Relaxed structures: MnTiO3

The atoms and the lattice relaxed at zero pressure.

MnTiO3 (R-3), spin-polarized, relaxed in PBE+U (VASP):
{"group": "R-3", "cell": {"a": 5.184, "c": 14.48}, "sites": [["Mn", "6c", 0, 0, 0.3578], ["O", "18f", 0.0137, 0.6365, 0.4227], ["Ti", "6c", 0, 0, 0.1463]]}
